Relaxed structures: Hg3S2Te

One point defect at a time was put into Hg3S2Te: S-on-Te antisite; Hg-on-Te antisite. The perfect cell has 24 atoms. Its lattice was held, and the atoms relaxed.

A neutral S-on-Te antisite in Hg3S2Te (P3m1), 24-atom cell, relaxed in PBEsol (VASP):
{"group": "P3m1", "cell": {"a": 8.607, "c": 10.62}, "sites": [["Hg", "1a", 0, 0, 0.3424], ["Hg", "1b", "1/3", "2/3", 0.9959], ["Hg", "1c", "2/3", "1/3", 0.6305], ["Hg", "3d", 0.0076, 0.5038, 0.3303], ["Hg", "3d", 0.175, 0.35, 0.6545], ["Hg", "3d", 0.3334, 0.1667, 0.0212], ["S", "1a", 0, 0, 0.0987], ["S", "1b", "1/3", "2/3", 0.7507], ["S", "1c", "2/3", "1/3", 0.3952], ["S", "3d", 0.006, 0.503, 0.0881], ["S", "3d", 0.1683, 0.3366, 0.413], ["Te", "3d", 0.3373, 0.1687, 0.7551]]}

A neutral Hg-on-Te antisite in Hg3S2Te (P3m1), 24-atom cell, relaxed in PBEsol (VASP):
{"group": "P3m1", "cell": {"a": 8.607, "c": 10.62}, "sites": [["Hg", "1a", 0, 0, 0.0028], ["Hg", "1a", 0, 0, 0.7461], ["Hg", "1b", "1/3", "2/3", 0.6382], ["Hg", "1c", "2/3", "1/3", 0.3276], ["Hg", "3d", 0.0065, 0.5032, 0.0341], ["Hg", "3d", 0.1672, 0.3345, 0.3343], ["Hg", "3d", 0.3569, 0.1784, 0.6358], ["S", "1b", "1/3", "2/3", 0.4054], ["S", "1c", "2/3", "1/3", 0.0881], ["S", "3d", 0.1664, 0.3329, 0.0951], ["S", "3d", 0.3334, 0.1667, 0.4023], ["Te", "3d", 0.0053, 0.5026, 0.7624]]}
